Relaxed structures: InGa3PAs3

In InGa3PAs3, every As atom was replaced by Sb or Bi. Each began in the structure of InGa3PAs3, and the atoms and the lattice relaxed within its symmetry.

InGa3PAs3 (Amm2), relaxed in r2SCAN:
{"group": "Amm2", "cell": {"a": 4.044, "b": 8.102, "c": 11.478}, "sites": [["As", "2b", 0.5, 0, 0.3643], ["As", "4d", 0, 0.24, 0.13], ["Ga", "2a", 0, 0, 0.9959], ["Ga", "4e", 0.5, 0.2452, 0.752], ["In", "2a", 0, 0, 0.5009], ["P", "2b", 0.5, 0, 0.8748]]}

InGa3PAs3 (Amm2), relaxed in r2SCAN+D4:
{"group": "Amm2", "cell": {"a": 4.028, "b": 8.071, "c": 11.433}, "sites": [["As", "2b", 0.5, 0, 0.3641], ["As", "4d", 0, 0.2399, 0.1301], ["Ga", "2a", 0, 0, 0.9958], ["Ga", "4e", 0.5, 0.245, 0.752], ["In", "2a", 0, 0, 0.501], ["P", "2b", 0.5, 0, 0.8749]]}

InGa3PSb3 (Amm2), relaxed in PBEsol:
{"group": "Amm2", "cell": {"a": 4.275, "b": 8.573, "c": 12.15}, "sites": [["Ga", "2a", 0, 0, 0.9874], ["Ga", "4e", 0.5, 0.2316, 0.7568], ["In", "2a", 0, 0, 0.5007], ["P", "2b", 0.5, 0, 0.8756], ["Sb", "2b", 0.5, 0, 0.3627], ["Sb", "4d", 0, 0.2412, 0.13]]}

InGa3PSb3 (Amm2), relaxed in r2SCAN+D4:
{"group": "Amm2", "cell": {"a": 4.275, "b": 8.572, "c": 12.151}, "sites": [["Ga", "2a", 0, 0, 0.9881], ["Ga", "4e", 0.5, 0.2327, 0.7566], ["In", "2a", 0, 0, 0.5005], ["P", "2b", 0.5, 0, 0.8751], ["Sb", "2b", 0.5, 0, 0.3631], ["Sb", "4d", 0, 0.2417, 0.13]]}

InGa3PBi3 (Amm2), relaxed in PBEsol:
{"group": "Amm2", "cell": {"a": 4.357, "b": 8.823, "c": 12.507}, "sites": [["Bi", "2b", 0.5, 0, 0.3604], ["Bi", "4d", 0, 0.238, 0.1302], ["Ga", "2a", 0, 0, 0.9811], ["Ga", "4e", 0.5, 0.2232, 0.7595], ["In", "2a", 0, 0, 0.5035], ["P", "2b", 0.5, 0, 0.8758]]}

InGa3PBi3 (Amm2), relaxed in r2SCAN+D4:
{"group": "Amm2", "cell": {"a": 4.366, "b": 8.803, "c": 12.502}, "sites": [["Bi", "2b", 0.5, 0, 0.3614], ["Bi", "4d", 0, 0.2399, 0.1302], ["Ga", "2a", 0, 0, 0.9828], ["Ga", "4e", 0.5, 0.2252, 0.7591], ["In", "2a", 0, 0, 0.502], ["P", "2b", 0.5, 0, 0.8754]]}

InGa3PSb3 (Amm2), held on the lattice of InGa3PAs3, relaxed in r2SCAN:
{"group": "Amm2", "cell": {"a": 4.045, "b": 8.102, "c": 11.472}, "sites": [["Ga", "2a", 0, 0, 0.9995], ["Ga", "4e", 0.5, 0.2152, 0.7586], ["In", "2a", 0, 0, 0.4862], ["P", "2b", 0.5, 0, 0.8904], ["Sb", "2b", 0.5, 0, 0.3445], ["Sb", "4d", 0, 0.2474, 0.6311]]}

InGa3PSb3 (Amm2), held on the lattice of InGa3PAs3, relaxed in PBEsol:
{"group": "Amm2", "cell": {"a": 4.036, "b": 8.085, "c": 11.444}, "sites": [["Ga", "2a", 0, 0, 0.0184], ["Ga", "4e", 0.5, 0.1962, 0.7623], ["In", "2a", 0, 0, 0.4665], ["P", "2b", 0.5, 0, 0.9081], ["Sb", "2b", 0.5, 0, 0.3199], ["Sb", "4d", 0, 0.2284, 0.6312]]}

InGa3PSb3 (Amm2), held on the lattice of InGa3PAs3, relaxed in r2SCAN+D4:
{"group": "Amm2", "cell": {"a": 4.028, "b": 8.071, "c": 11.429}, "sites": [["Ga", "2a", 0, 0, 0.0037], ["Ga", "4e", 0.5, 0.2109, 0.7592], ["In", "2a", 0, 0, 0.4817], ["P", "2b", 0.5, 0, 0.8945], ["Sb", "2b", 0.5, 0, 0.3392], ["Sb", "4d", 0, 0.2431, 0.6312]]}
